Relaxed structures: PdTaNbS6

Sheets with different numbers of layers were taken from layered PdTaNbS6, stacked as in the bulk. Each sheet stands free in vacuum, and its atoms and in-plane lattice relaxed.

PdTaNbS6 (Cm), relaxed in rev-vdW-DF2 (VASP):
{"group": "Cm", "cell": {"a": 11.837, "b": 3.258, "c": 9.948, "beta": 115.67}, "sites": [["Nb", "2a", 0.3173, 0, 0.709], ["Pd", "2a", 0.4994, 0.5, 0.9992], ["S", "2a", 0.0097, 0, 0.2411], ["S", "2a", 0.1594, 0.5, 0.5402], ["S", "2a", 0.219, 0, 0.1265], ["S", "2a", 0.2804, 0.5, 0.8735], ["S", "2a", 0.341, 0, 0.4595], ["S", "2a", 0.4909, 0.5, 0.7591], ["Ta", "2a", 0.1829, 0.5, 0.2919]]}

A sheet of PdTaNbS6 (Cm), 1 layer, relaxed in r2SCAN+D3(BJ) (VASP):
9
Lattice="9.2393 -0.0113 0 -0.5767 3.2244 0 0 0 16.6353" pbc="T T F"
S 1.441 0.258 6.501
S 4.344 0.777 7.037
S 6.729 2.867 7.062
Nb 2.402 2.093 7.866
Pd 0.007 0.001 8.318
Ta 6.252 1.118 8.772
S 1.93 0.345 9.586
S 4.324 2.437 9.615
S 7.222 2.955 10.133

A sheet of PdTaNbS6 (Cm), 1 layer, relaxed in rev-vdW-DF2 (VASP):
9
Lattice="9.214 -0.0065 0 -0.5734 3.2062 0 0 0 16.6353" pbc="T T F"
S 1.436 0.257 6.483
S 4.335 0.775 7.038
S 6.713 2.855 7.034
Nb 2.378 2.08 7.876
Pd 0.007 0.001 8.32
Ta 6.256 1.119 8.763
S 1.926 0.344 9.613
S 4.307 2.425 9.61
S 7.204 2.943 10.154

A sheet of PdTaNbS6 (Cm), 2 layers, relaxed in r2SCAN+D3(BJ) (VASP):
18
Lattice="9.2504 -0.0088 0 -0.5765 3.2233 0 0 0 22.461" pbc="T T F"
S 1.437 0.257 6.494
S 4.342 0.777 7.019
S 6.74 2.869 7.045
Nb 2.403 2.093 7.855
Pd 0.004 0.001 8.312
Ta 6.25 1.118 8.749
S 1.933 0.346 9.574
S 4.325 2.437 9.596
S 7.214 2.953 10.107
S 0.143 1.689 12.351
S 5.998 1.073 12.901
S 3.037 2.206 12.88
Nb 1.675 0.3 13.714
Pd 7.945 1.421 14.151
Ta 4.945 2.548 14.611
S 0.615 1.773 15.428
S 3.596 0.643 15.459
S 6.497 1.162 15.965

A sheet of PdTaNbS6 (Cm), 2 layers, relaxed in rev-vdW-DF2 (VASP):
18
Lattice="9.2312 -0.0035 0 -0.5734 3.2063 0 0 0 22.461" pbc="T T F"
S 1.433 0.256 6.475
S 4.337 0.776 7.019
S 6.73 2.858 7.015
Nb 2.382 2.081 7.863
Pd 0.004 0.001 8.312
Ta 6.258 1.119 8.738
S 1.93 0.345 9.6
S 4.312 2.426 9.598
S 7.201 2.942 10.13
S 0.145 1.68 12.332
S 5.987 1.071 12.873
S 3.034 2.197 12.875
Nb 1.653 0.296 13.728
Pd 7.929 1.418 14.153
Ta 4.955 2.541 14.602
S 3.583 0.641 15.455
S 0.613 1.764 15.459
S 6.485 1.16 15.986
